Relaxed structures: Cu2GeS3

In Cu2GeS3, one Cu atom in 10 was replaced by Mg or Pb. All runs used one cell of 30 atoms, in which the atoms and the lattice relaxed.

Cu2GeS3 (Imm2), relaxed in r2SCAN+rVV10:
{"group": "Imm2", "cell": {"a": 3.733, "b": 11.061, "c": 5.254}, "sites": [["Cu", "4d", 0, 0.1665, 0.9999], ["Ge", "2b", 0, 0.5, 0.9697], ["S", "2a", 0, 0, 0.7416], ["S", "4d", 0, 0.3319, 0.7435]]}

Mg substituting for Cu in Cu2GeS3 (Imm2), 1 in 10, relaxed in r2SCAN:
30
Lattice="5.7963 5.5663 2.6114 5.7961 -5.569 2.6177 7.7281 0.0033 -5.2286" pbc="T T T"
S 9.638 0 -3.986
Cu 9.618 -1.863 -2.622
Cu 9.707 1.858 -2.628
Cu 13.531 1.866 -2.6
S 7.726 -1.869 -1.354
S 15.449 -1.866 -1.372
S 11.588 -1.741 -1.437
S 11.609 1.898 -1.364
S 15.455 1.864 -1.37
S 7.84 1.838 -1.285
Ge 15.414 -0.003 -0.166
Ge 7.748 -0.051 -0.068
Ge 3.854 -0.047 -0.064
Ge 11.596 0.07 -0.112
Cu 7.685 -3.724 -0.012
Mg 11.594 -3.672 0.028
Cu 7.74 3.735 0.034
Cu 11.591 3.713 0.049
S 5.778 -3.71 1.243
S 17.382 -0.086 1.157
S 5.803 0.007 1.248
S 13.526 -0.012 1.233
S 5.806 3.696 1.241
S 9.553 -3.731 1.333
S 9.681 -0.007 1.254
S 9.663 3.705 1.261
Cu 5.823 -1.868 2.594
Cu 9.648 1.855 2.622
Cu 9.665 -1.839 2.655
Ge 11.622 -0.008 5.064

Mg substituting for Cu in Cu2GeS3 (Imm2), 1 in 10, relaxed in PBEsol:
30
Lattice="5.7771 5.5322 2.5853 5.7769 -5.5352 2.5924 7.702 0.0037 -5.176" pbc="T T T"
S 9.603 -0.002 -3.92
Cu 9.585 -1.852 -2.589
Cu 9.684 1.847 -2.602
Cu 13.488 1.853 -2.57
S 11.55 -1.733 -1.452
S 7.698 -1.882 -1.357
S 15.4 -1.876 -1.375
S 11.575 1.913 -1.365
S 15.403 1.876 -1.373
S 7.839 1.844 -1.277
Ge 15.36 -0.003 -0.162
Ge 3.839 -0.051 -0.055
Ge 7.726 -0.055 -0.062
Ge 11.557 0.074 -0.107
Cu 7.651 -3.705 -0.011
Mg 11.556 -3.642 0.04
Cu 7.711 3.71 0.035
Cu 11.55 3.697 0.052
S 5.752 -3.663 1.213
S 17.322 -0.096 1.158
S 13.477 -0.015 1.246
S 5.787 3.65 1.213
S 9.629 3.661 1.232
S 9.497 -3.691 1.315
S 5.788 0.009 1.26
S 9.652 -0.01 1.271
Cu 5.807 -1.855 2.573
Cu 9.636 -1.832 2.63
Cu 9.614 1.844 2.596
Ge 11.583 -0.007 5.014

Mg substituting for Cu in Cu2GeS3 (Imm2), 1 in 10, relaxed in r2SCAN+rVV10:
30
Lattice="5.7805 5.5445 2.5961 5.7802 -5.5473 2.6029 7.7071 0.0036 -5.1985" pbc="T T T"
S 9.609 -0.001 -3.96
Cu 9.591 -1.856 -2.604
Cu 9.683 1.851 -2.612
Cu 13.494 1.858 -2.583
S 15.408 -1.862 -1.368
S 11.557 -1.735 -1.435
S 11.578 1.897 -1.359
S 15.413 1.86 -1.366
S 7.704 -1.865 -1.349
S 7.822 1.832 -1.28
Ge 15.371 -0.003 -0.165
Ge 7.729 -0.051 -0.064
Ge 3.842 -0.049 -0.06
Ge 11.565 0.072 -0.111
Cu 7.663 -3.711 -0.011
Mg 11.562 -3.655 0.031
Cu 7.718 3.72 0.034
Cu 11.558 3.703 0.05
S 5.761 -3.692 1.232
S 17.333 -0.084 1.152
S 5.787 0.007 1.243
S 9.658 -0.008 1.25
S 13.489 -0.013 1.228
S 5.791 3.677 1.231
S 9.523 -3.715 1.323
S 9.636 3.687 1.25
Cu 5.808 -1.861 2.581
Cu 9.64 -1.833 2.64
Cu 9.621 1.847 2.607
Ge 11.59 -0.008 5.036

Mg substituting for Cu in Cu2GeS3 (Imm2), 1 in 10, relaxed in HSE06:
30
Lattice="5.7775 5.597 2.6538 5.7776 -5.5986 2.6572 7.7034 0.0017 -5.3108" pbc="T T T"
S 9.612 -0.003 -4.094
Cu 9.59 -1.871 -2.662
Cu 9.662 1.862 -2.662
Cu 13.483 1.869 -2.634
S 15.4 -1.856 -1.367
S 11.552 -1.747 -1.42
S 15.405 1.849 -1.364
S 11.562 1.882 -1.356
S 7.703 -1.854 -1.349
S 7.786 1.83 -1.291
Ge 15.366 -0.004 -0.179
Ge 3.845 -0.046 -0.087
Ge 7.716 -0.046 -0.086
Ge 11.556 0.064 -0.123
Cu 7.675 -3.746 -0.008
Mg 11.556 -3.706 0.016
Cu 11.554 3.736 0.048
Cu 7.712 3.763 0.035
S 17.328 -0.07 1.146
S 5.778 0.003 1.225
S 9.648 -0.004 1.225
S 13.482 -0.008 1.206
S 5.77 -3.754 1.29
S 5.786 3.738 1.291
S 9.631 3.747 1.306
S 9.549 -3.767 1.367
Cu 5.804 -1.875 2.64
Cu 9.635 -1.837 2.696
Cu 9.623 1.86 2.67
Ge 11.589 -0.009 5.134

Pb substituting for Cu in Cu2GeS3 (Imm2), 1 in 10, relaxed in r2SCAN:
30
Lattice="5.8877 5.5773 2.5818 5.893 -5.6349 2.6917 7.8326 0.0485 -5.2287" pbc="T T T"
S 9.538 -0.003 -3.963
Cu 9.965 1.891 -2.686
Cu 9.65 -1.891 -2.616
S 11.749 -1.469 -1.783
S 15.711 1.843 -1.36
S 11.873 2.031 -1.386
S 7.832 -1.916 -1.279
S 15.68 -1.892 -1.333
S 8.306 1.799 -1.115
Ge 11.803 0.142 -0.25
Ge 15.632 -0.017 -0.147
Cu 7.666 -3.828 -0.011
Ge 8.019 -0.09 0.004
Ge 3.83 -0.094 0.132
Cu 7.875 3.74 0.086
Cu 11.749 3.78 0.122
Pb 11.767 -3.375 0.308
S 13.687 -0.1 1.213
S 17.572 -0.114 1.213
S 6.1 0.014 1.217
S 5.882 3.692 1.206
S 5.783 -3.768 1.293
S 9.973 -0.13 1.279
S 9.802 3.712 1.303
S 9.373 -3.91 1.52
Cu 6.009 -1.88 2.56
Cu 9.787 1.803 2.581
Cu 5.967 1.858 2.599
Cu 9.816 -1.995 2.711
Ge 11.707 -0.051 5.092

Pb substituting for Cu in Cu2GeS3 (Imm2), 1 in 10, relaxed in PBEsol:
30
Lattice="5.8709 5.5367 2.5348 5.8713 -5.591 2.6473 7.8191 0.0534 -5.1651" pbc="T T T"
S 9.563 -0.009 -3.891
Cu 9.966 1.877 -2.675
Cu 9.631 -1.883 -2.578
S 11.722 -1.468 -1.802
S 15.654 -1.884 -1.354
S 15.666 1.85 -1.389
S 11.845 2.045 -1.402
S 7.799 -1.93 -1.296
S 8.306 1.795 -1.139
Ge 11.767 0.148 -0.249
Ge 15.606 -0.006 -0.145
Cu 7.626 -3.806 -0.025
Ge 7.982 -0.095 -0.008
Ge 3.828 -0.112 0.115
Cu 7.847 3.708 0.052
Cu 11.719 3.779 0.082
Pb 11.727 -3.269 0.35
S 5.761 -3.712 1.248
S 13.652 -0.107 1.203
S 17.55 -0.066 1.218
S 6.028 0.015 1.199
S 5.875 3.644 1.17
S 9.777 3.654 1.239
S 9.928 -0.13 1.276
S 9.321 -3.875 1.482
Cu 5.989 -1.861 2.526
Cu 9.75 1.781 2.533
Cu 5.936 1.838 2.56
Cu 9.795 -1.976 2.655
Ge 11.68 -0.039 5.016

Pb substituting for Cu in Cu2GeS3 (Imm2), 1 in 10, relaxed in r2SCAN+rVV10:
30
Lattice="5.8752 5.5488 2.5535 5.8801 -5.6105 2.6724 7.8201 0.0531 -5.1913" pbc="T T T"
S 9.517 -0.006 -3.93
Cu 9.96 1.883 -2.68
Cu 9.632 -1.889 -2.592
S 11.729 -1.463 -1.794
S 15.683 1.833 -1.368
S 11.855 2.036 -1.389
S 7.814 -1.919 -1.276
S 15.655 -1.881 -1.332
S 8.3 1.786 -1.123
Ge 11.782 0.146 -0.262
Ge 15.608 -0.012 -0.143
Cu 7.64 -3.82 -0.015
Ge 8.007 -0.095 -0.001
Ge 3.82 -0.104 0.142
Cu 7.858 3.719 0.078
Cu 11.725 3.784 0.108
Pb 11.74 -3.305 0.347
S 13.658 -0.112 1.195
S 17.54 -0.08 1.22
S 6.081 0.015 1.194
S 5.868 3.671 1.189
S 5.767 -3.747 1.279
S 9.962 -0.141 1.262
S 9.783 3.685 1.281
S 9.344 -3.909 1.502
Cu 6.001 -1.87 2.539
Cu 9.764 1.782 2.548
Cu 5.954 1.846 2.574
Cu 9.795 -1.998 2.685
Ge 11.675 -0.049 5.053

Pb substituting for Cu in Cu2GeS3 (Imm2), 1 in 10, relaxed in HSE06:
30
Lattice="5.8369 5.6313 2.6383 5.8409 -5.6826 2.7384 7.7662 0.0442 -5.3357" pbc="T T T"
S 9.478 -0.003 -4.073
Cu 9.549 -1.908 -2.676
Cu 9.839 1.907 -2.72
S 11.646 -1.419 -1.799
S 15.566 1.832 -1.357
S 11.741 2.047 -1.359
S 7.775 -1.905 -1.258
S 15.54 -1.897 -1.346
S 8.156 1.808 -1.126
Ge 11.698 0.157 -0.264
Ge 15.488 -0.029 -0.19
Cu 7.658 -3.865 0.019
Ge 7.927 -0.081 -0.008
Ge 3.818 -0.108 0.099
Cu 7.806 3.777 0.101
Pb 11.67 -3.47 0.176
Cu 11.655 3.808 0.158
S 9.898 -0.11 1.244
S 13.574 -0.075 1.176
S 17.409 -0.147 1.165
S 6.012 0.014 1.228
S 5.754 -3.837 1.346
S 5.834 3.756 1.267
S 9.713 3.764 1.366
S 9.381 -3.945 1.579
Cu 5.959 -1.903 2.603
Cu 9.71 1.82 2.647
Cu 5.888 1.878 2.662
Cu 9.742 -1.986 2.77
Ge 11.624 -0.056 5.179
